Relaxed structures: WN

In WN, every W atom was replaced by Al, Ga or Mo. Each began in the structure of WN, and the atoms and the lattice relaxed within its symmetry.

MoN (P63mc), relaxed in PBEsol (VASP):
{"group": "P6_3mc", "cell": {"a": 2.935, "c": 6.196}, "sites": [["Mo", "2b", "1/3", "2/3", 0.3465], ["N", "2b", "1/3", "2/3", 0.0285]]}

AlN (P63mc), held on the lattice of WN, relaxed in PBEsol (VASP):
{"group": "P6_3mc", "cell": {"a": 2.889, "c": 6.416}, "sites": [["Al", "2b", "1/3", "2/3", 0.3882], ["N", "2b", "1/3", "2/3", 0.9868]]}
